Relaxed structures: Mo6GaAl

One point defect at a time was put into Mo6GaAl: Al vacancy; Ga vacancy; Al-on-Ga antisite. The perfect cell has 32 atoms. Its lattice was held, and the atoms relaxed.

A neutral Al vacancy in Mo6GaAl (Pm-3), 32-atom cell, relaxed in PBEsol (VASP):
{"group": "Im-3", "cell": {"a": 9.837}, "sites": [["Al", "6b", 0, 0, 0.5], ["Ga", "8c", 0.25, 0.25, 0.25], ["Mo", "24g", 0, 0.2454, 0.1232], ["Mo", "24g", 0, 0.2503, 0.3749]]}
